Relaxed structures: Ti5W3C4

In Ti5W3C4, one W atom in 12 (site 3 of 3) was replaced by V or Hf. All runs used one cell of 48 atoms, in which the atoms and the lattice relaxed.

Ti5W3C4 (R3m), relaxed in r2SCAN:
{"group": "R3m", "cell": {"a": 3.03, "c": 57.966}, "sites": [["C", "3a", 0, 0, 0.1252], ["C", "3a", 0, 0, 0.3752], ["C", "3a", 0, 0, 0.6249], ["C", "3a", 0, 0, 0.8748], ["Ti", "3a", 0, 0, 0.0623], ["Ti", "3a", 0, 0, 0.3108], ["Ti", "3a", 0, 0, 0.6892], ["Ti", "3a", 0, 0, 0.8122], ["Ti", "3a", 0, 0, 0.9377], ["W", "3a", 0, 0, 0.1876], ["W", "3a", 0, 0, 0.4379], ["W", "3a", 0, 0, 0.5622]]}

Ti5W3C4 (R3m), relaxed in r2SCAN+D3(BJ)-ATM:
{"group": "R3m", "cell": {"a": 3.022, "c": 57.776}, "sites": [["C", "3a", 0, 0, 0.1251], ["C", "3a", 0, 0, 0.375], ["C", "3a", 0, 0, 0.6249], ["C", "3a", 0, 0, 0.8749], ["Ti", "3a", 0, 0, 0.0622], ["Ti", "3a", 0, 0, 0.1878], ["Ti", "3a", 0, 0, 0.311], ["Ti", "3a", 0, 0, 0.689], ["Ti", "3a", 0, 0, 0.9377], ["W", "3a", 0, 0, 0.4376], ["W", "3a", 0, 0, 0.5622], ["W", "3a", 0, 0, 0.8125]]}

V substituting for W (site 3 of 3) in Ti5W3C4 (R3m), 1 in 12, relaxed in r2SCAN:
{"group": "R3m", "cell": {"a": 6.06, "c": 57.817}, "sites": [["C", "3a", 0, 0, 0.1249], ["C", "3a", 0, 0, 0.3747], ["C", "3a", 0, 0, 0.6248], ["C", "3a", 0, 0, 0.8761], ["C", "9b", 0.0001, 0.5, 0.3747], ["C", "9b", 0.0001, 0.5001, 0.8753], ["C", "9b", 0.0049, 0.5024, 0.6246], ["C", "9b", 0.1667, 0.3334, 0.4583], ["Ti", "3a", 0, 0, 0.1892], ["Ti", "3a", 0, 0, 0.3121], ["Ti", "3a", 0, 0, 0.4377], ["Ti", "3a", 0, 0, 0.5626], ["Ti", "3a", 0, 0, 0.811], ["Ti", "9b", 0, 0.5, 0.8109], ["Ti", "9b", 0.0003, 0.5001, 0.4377], ["Ti", "9b", 0.167, 0.3341, 0.6453], ["Ti", "9b", 0.1675, 0.3351, 0.5227], ["Ti", "9b", 0.1677, 0.3354, 0.896], ["V", "3a", 0, 0, 0.9393], ["W", "3a", 0, 0, 0.0621], ["W", "3a", 0, 0, 0.6874], ["W", "9b", 0.0002, 0.5001, 0.0621], ["W", "9b", 0.0032, 0.5016, 0.9379], ["W", "9b", 0.167, 0.3339, 0.0207]]}

V substituting for W (site 3 of 3) in Ti5W3C4 (R3m), 1 in 12, relaxed in PBEsol:
{"group": "R3m", "cell": {"a": 6.024, "c": 57.355}, "sites": [["C", "3a", 0, 0, 0.1241], ["C", "3a", 0, 0, 0.3752], ["C", "3a", 0, 0, 0.6253], ["C", "3a", 0, 0, 0.8749], ["C", "9b", 0, 0.5, 0.6253], ["C", "9b", 0.0001, 0.5, 0.8749], ["C", "9b", 0.1668, 0.3336, 0.4581], ["C", "9b", 0.1689, 0.3379, 0.7088], ["Ti", "3a", 0, 0, 0.1887], ["Ti", "3a", 0, 0, 0.4376], ["Ti", "3a", 0, 0, 0.5621], ["Ti", "3a", 0, 0, 0.6881], ["Ti", "3a", 0, 0, 0.8109], ["Ti", "9b", 0, 0.5, 0.1888], ["Ti", "9b", 0.001, 0.5005, 0.6882], ["Ti", "9b", 0.0012, 0.5006, 0.8108], ["Ti", "9b", 0.0013, 0.5006, 0.4375], ["Ti", "9b", 0.1668, 0.3335, 0.8954], ["V", "3a", 0, 0, 0.061], ["W", "3a", 0, 0, 0.3127], ["W", "3a", 0, 0, 0.9377], ["W", "9b", 0.0005, 0.5002, 0.3128], ["W", "9b", 0.1667, 0.3334, 0.271], ["W", "9b", 0.1677, 0.3354, 0.3956]]}

V substituting for W (site 3 of 3) in Ti5W3C4 (R3m), 1 in 12, relaxed in r2SCAN+D3(BJ)-ATM:
{"group": "R3m", "cell": {"a": 6.043, "c": 57.623}, "sites": [["C", "3a", 0, 0, 0.1253], ["C", "3a", 0, 0, 0.3749], ["C", "3a", 0, 0, 0.624], ["C", "3a", 0, 0, 0.8752], ["C", "9b", 0.0001, 0.5, 0.3749], ["C", "9b", 0.1667, 0.3334, 0.4586], ["C", "9b", 0.1667, 0.3335, 0.9582], ["C", "9b", 0.1691, 0.3383, 0.2088], ["Ti", "3a", 0, 0, 0.0622], ["Ti", "3a", 0, 0, 0.1879], ["Ti", "3a", 0, 0, 0.3109], ["Ti", "3a", 0, 0, 0.6888], ["Ti", "3a", 0, 0, 0.9375], ["Ti", "9b", 0.0008, 0.5004, 0.1881], ["Ti", "9b", 0.0018, 0.5009, 0.3108], ["Ti", "9b", 0.0019, 0.501, 0.9374], ["Ti", "9b", 0.1667, 0.3334, 0.0222], ["Ti", "9b", 0.1668, 0.3336, 0.3956], ["V", "3a", 0, 0, 0.5609], ["W", "3a", 0, 0, 0.4378], ["W", "3a", 0, 0, 0.8127], ["W", "9b", 0.0006, 0.5003, 0.8127], ["W", "9b", 0.1667, 0.3335, 0.7711], ["W", "9b", 0.1682, 0.3363, 0.8956]]}

Hf substituting for W (site 3 of 3) in Ti5W3C4 (R3m), 1 in 12, relaxed in r2SCAN:
{"group": "R3m", "cell": {"a": 6.088, "c": 57.987}, "sites": [["C", "3a", 0, 0, 0.1248], ["C", "3a", 0, 0, 0.3751], ["C", "3a", 0, 0, 0.6248], ["C", "3a", 0, 0, 0.8762], ["C", "9b", 0.0009, 0.5004, 0.3751], ["C", "9b", 0.1668, 0.3336, 0.4582], ["C", "9b", 0.1676, 0.3351, 0.2078], ["C", "9b", 0.1691, 0.3383, 0.9593], ["Hf", "3a", 0, 0, 0.9362], ["Ti", "3a", 0, 0, 0.1882], ["Ti", "3a", 0, 0, 0.3132], ["Ti", "3a", 0, 0, 0.4377], ["Ti", "3a", 0, 0, 0.5624], ["Ti", "3a", 0, 0, 0.8108], ["Ti", "9b", 0.0006, 0.5003, 0.4377], ["Ti", "9b", 0.0011, 0.5006, 0.3124], ["Ti", "9b", 0.1668, 0.3336, 0.1439], ["Ti", "9b", 0.1683, 0.3365, 0.5222], ["Ti", "9b", 0.1725, 0.3451, 0.8947], ["W", "3a", 0, 0, 0.0623], ["W", "3a", 0, 0, 0.6878], ["W", "9b", 0.0003, 0.5002, 0.6881], ["W", "9b", 0.0062, 0.5031, 0.9385], ["W", "9b", 0.1667, 0.3334, 0.3957]]}

Hf substituting for W (site 3 of 3) in Ti5W3C4 (R3m), 1 in 12, relaxed in PBEsol:
{"group": "R3m", "cell": {"a": 6.05, "c": 57.555}, "sites": [["C", "3a", 0, 0, 0.1242], ["C", "3a", 0, 0, 0.3752], ["C", "3a", 0, 0, 0.6249], ["C", "3a", 0, 0, 0.8751], ["C", "9b", 0.0002, 0.5001, 0.875], ["C", "9b", 0.0016, 0.5008, 0.1256], ["C", "9b", 0.0046, 0.5023, 0.3741], ["C", "9b", 0.167, 0.334, 0.9582], ["Hf", "3a", 0, 0, 0.064], ["Ti", "3a", 0, 0, 0.189], ["Ti", "3a", 0, 0, 0.4378], ["Ti", "3a", 0, 0, 0.5621], ["Ti", "3a", 0, 0, 0.6869], ["Ti", "3a", 0, 0, 0.8119], ["Ti", "9b", 0.0003, 0.5001, 0.1891], ["Ti", "9b", 0.0025, 0.5012, 0.8114], ["Ti", "9b", 0.0101, 0.505, 0.4387], ["Ti", "9b", 0.1668, 0.3337, 0.8954], ["Ti", "9b", 0.1671, 0.3342, 0.021], ["W", "3a", 0, 0, 0.3122], ["W", "3a", 0, 0, 0.9376], ["W", "9b", 0, 0.5, 0.9375], ["W", "9b", 0.1669, 0.3337, 0.6454], ["W", "9b", 0.1695, 0.3391, 0.395]]}

Hf substituting for W (site 3 of 3) in Ti5W3C4 (R3m), 1 in 12, relaxed in r2SCAN+D3(BJ)-ATM:
{"group": "R3m", "cell": {"a": 6.07, "c": 57.792}, "sites": [["C", "3a", 0, 0, 0.1249], ["C", "3a", 0, 0, 0.3751], ["C", "3a", 0, 0, 0.6238], ["C", "3a", 0, 0, 0.8753], ["C", "9b", 0.0003, 0.5001, 0.375], ["C", "9b", 0.0018, 0.5009, 0.6256], ["C", "9b", 0.0048, 0.5024, 0.874], ["C", "9b", 0.1671, 0.3341, 0.4582], ["Hf", "3a", 0, 0, 0.564], ["Ti", "3a", 0, 0, 0.0623], ["Ti", "3a", 0, 0, 0.1868], ["Ti", "3a", 0, 0, 0.3119], ["Ti", "3a", 0, 0, 0.689], ["Ti", "3a", 0, 0, 0.9376], ["Ti", "9b", 0.0002, 0.5001, 0.6892], ["Ti", "9b", 0.0034, 0.5017, 0.3113], ["Ti", "9b", 0.0119, 0.506, 0.9386], ["Ti", "9b", 0.167, 0.3339, 0.3956], ["Ti", "9b", 0.1672, 0.3344, 0.521], ["W", "3a", 0, 0, 0.4376], ["W", "3a", 0, 0, 0.8122], ["W", "9b", 0, 0.5, 0.4375], ["W", "9b", 0.1668, 0.3336, 0.1453], ["W", "9b", 0.1697, 0.3393, 0.895]]}
